Relaxed structures: AlAs

The amount of Pb in AlAs was varied, by putting it in place of one Al atom in cells of 36, 16 and 8 atoms. In each cell the atoms and the lattice relaxed.

AlAs (P63mc), relaxed in LDA (VASP):
{"group": "P6_3mc", "cell": {"a": 3.983, "c": 6.547}, "sites": [["Al", "2b", "1/3", "2/3", 0.0008], ["As", "2b", "1/3", "2/3", 0.3752]]}

Pb substituting for Al in AlAs (P63mc), 5.56% Pb, relaxed in LDA (VASP):
{"group": "R3m", "cell": {"a": 12.048, "c": 19.714}, "sites": [["Al", "3a", 0, 0, 0.2212], ["Al", "3a", 0, 0, 0.5566], ["Al", "9b", 0.2204, 0.4409, 0.7244], ["Al", "9b", 0.2206, 0.4413, 0.3861], ["Al", "9b", 0.2215, 0.1108, 0.3893], ["Al", "18c", 0, 0.3359, 0.8894], ["As", "3a", 0, 0, 0.0275], ["As", "3a", 0, 0, 0.3468], ["As", "3a", 0, 0, 0.6821], ["As", "9b", 0.2105, 0.421, 0.5091], ["As", "9b", 0.2214, 0.4428, 0.8486], ["As", "9b", 0.2217, 0.1108, 0.5143], ["As", "18c", 0.0009, 0.3351, 0.6803], ["Pb", "3a", 0, 0, 0.8885]]}

Pb substituting for Al in AlAs (P63mc), 12.5% Pb, relaxed in LDA (VASP):
16
Lattice="-4.0501 0.0055 -6.626 4.0501 0.0055 -6.626 -4.0501 -7.0145 0.0058" pbc="T T T"
As -2.048 -1.17 -10.772
As -4.05 -4.642 -10.582
Al 0 -2.294 -9.99
Al -2.04 -5.862 -9.942
As 0 -2.093 -7.562
As -5.867 -5.965 -7.51
As -2.233 -5.965 -7.51
As -4.05 -2.325 -7.408
Pb 0 -4.664 -6.693
Al -4.05 -4.655 -6.574
Al -2.026 -1.179 -6.596
Al 2.026 -1.179 -6.596
As -4.05 -4.675 -4.088
As -2.002 -1.175 -4.146
Al -2.01 -5.867 -3.316
Al 0 -2.313 -3.257

Pb substituting for Al in AlAs (P63mc), 25% Pb, relaxed in LDA (VASP):
8
Lattice="4.0421 0 0 -2.0211 3.5006 0 0 0 14.0117" pbc="T T T"
Pb 0 2.334 0.063
As 0 2.334 3.018
Al 2.021 1.167 3.777
As 2.021 1.167 6.244
Al 0 2.334 7.02
As 0 2.334 9.487
Al 2.021 1.167 10.255
As 2.021 1.167 12.706
